Relaxed structures: MnTe2

Biaxial strain was applied to MnTe2 in the (001) plane. Positive strain is tensile. The atoms and the rest of the lattice relaxed, so that the only stress is the imposed one.

MnTe2 (Cmce), spin-polarized, relaxed in LDA (GPAW):
{"group": "Cmce", "cell": {"a": 3.63, "b": 6.229, "c": 12.262}, "sites": [["Mn", "4a", 0, 0, 0], ["Te", "8f", 0, 0.1658, 0.3764]]}

MnTe2 (Cmce), -1.6% biaxial strain in the (001) plane, spin-polarized, relaxed in rev-vdW-DF2 (VASP):
{"group": "Cmce", "cell": {"a": 3.721, "b": 6.342, "c": 12.877}, "sites": [["Mn", "4a", 0, 0, 0], ["Te", "8f", 0, 0.1653, 0.3777]]}

MnTe2 (Cmce), -1.6% biaxial strain in the (001) plane, spin-polarized, relaxed in LDA (GPAW):
{"group": "Cmce", "cell": {"a": 3.572, "b": 6.13, "c": 12.499}, "sites": [["Mn", "4a", 0, 0, 0], ["Te", "8f", 0, 0.1656, 0.3762]]}

MnTe2 (Cmce), -1.6% biaxial strain in the (001) plane, spin-polarized, relaxed in r2SCAN+rVV10 (VASP):
{"group": "Cmce", "cell": {"a": 3.867, "b": 6.603, "c": 12.567}, "sites": [["Mn", "4a", 0, 0, 0], ["Te", "8f", 0, 0.1658, 0.3768]]}

MnTe2 (Cmce), -0.8% biaxial strain in the (001) plane, spin-polarized, relaxed in rev-vdW-DF2 (VASP):
{"group": "Cmce", "cell": {"a": 3.751, "b": 6.394, "c": 12.746}, "sites": [["Mn", "4a", 0, 0, 0], ["Te", "8f", 0, 0.1653, 0.6225]]}

MnTe2 (Cmce), -0.8% biaxial strain in the (001) plane, spin-polarized, relaxed in LDA (GPAW):
{"group": "Cmce", "cell": {"a": 3.601, "b": 6.18, "c": 12.364}, "sites": [["Mn", "4a", 0, 0, 0], ["Te", "8f", 0, 0.1657, 0.6238]]}

MnTe2 (Cmce), -0.8% biaxial strain in the (001) plane, spin-polarized, relaxed in r2SCAN+rVV10 (VASP):
{"group": "Cmce", "cell": {"a": 3.899, "b": 6.657, "c": 12.377}, "sites": [["Mn", "4a", 0, 0, 0], ["Te", "8f", 0, 0.1659, 0.6235]]}

MnTe2 (Cmce), +0.8% biaxial strain in the (001) plane, spin-polarized, relaxed in rev-vdW-DF2 (VASP):
{"group": "Cmce", "cell": {"a": 3.812, "b": 6.497, "c": 12.502}, "sites": [["Mn", "4a", 0, 0, 0], ["Te", "8f", 0, 0.1655, 0.3773]]}

MnTe2 (Cmce), +0.8% biaxial strain in the (001) plane, spin-polarized, relaxed in LDA (GPAW):
{"group": "Cmce", "cell": {"a": 3.659, "b": 6.279, "c": 12.173}, "sites": [["Mn", "4a", 0, 0, 0], ["Te", "8f", 0, 0.1658, 0.6233]]}

MnTe2 (Cmce), +0.8% biaxial strain in the (001) plane, spin-polarized, relaxed in r2SCAN+rVV10 (VASP):
{"group": "Cmce", "cell": {"a": 3.961, "b": 6.764, "c": 12.162}, "sites": [["Mn", "4a", 0, 0, 0], ["Te", "8f", 0, 0.1661, 0.3767]]}

MnTe2 (Cmce), +1.6% biaxial strain in the (001) plane, spin-polarized, relaxed in rev-vdW-DF2 (VASP) (doubtful):
{"group": "Cmce", "cell": {"a": 3.842, "b": 6.549, "c": 12.381}, "sites": [["Mn", "4a", 0, 0, 0], ["Te", "8f", 0, 0.1657, 0.3772]]}

MnTe2 (Cmce), +1.6% biaxial strain in the (001) plane, spin-polarized, relaxed in LDA (GPAW):
{"group": "Cmce", "cell": {"a": 3.688, "b": 6.329, "c": 12.082}, "sites": [["Mn", "4a", 0, 0, 0], ["Te", "8f", 0, 0.1658, 0.3768]]}

MnTe2 (Cmce), +1.6% biaxial strain in the (001) plane, spin-polarized, relaxed in r2SCAN+rVV10 (VASP):
{"group": "Cmce", "cell": {"a": 3.993, "b": 6.818, "c": 12.069}, "sites": [["Mn", "4a", 0, 0, 0], ["Te", "8f", 0, 0.1664, 0.3769]]}

MnTe2 (Cmce), +1.6% biaxial strain in the (001) plane, other dimensions held, spin-polarized, relaxed in rev-vdW-DF2 (VASP):
{"group": "Cmce", "cell": {"a": 3.842, "b": 6.549, "c": 12.614}, "sites": [["Mn", "4a", 0, 0, 0], ["Te", "8f", 0, 0.1656, 0.3789]]}

MnTe2 (Cmce), +1.6% biaxial strain in the (001) plane, other dimensions held, spin-polarized, relaxed in LDA (GPAW):
{"group": "Cmce", "cell": {"a": 3.688, "b": 6.329, "c": 12.261}, "sites": [["Mn", "4a", 0, 0, 0], ["Te", "8f", 0, 0.1658, 0.3781]]}

MnTe2 (Cmce), +1.6% biaxial strain in the (001) plane, other dimensions held, spin-polarized, relaxed in r2SCAN+rVV10 (VASP):
{"group": "Cmce", "cell": {"a": 3.993, "b": 6.818, "c": 12.259}, "sites": [["Mn", "4a", 0, 0, 0], ["Te", "8f", 0, 0.1661, 0.3783]]}
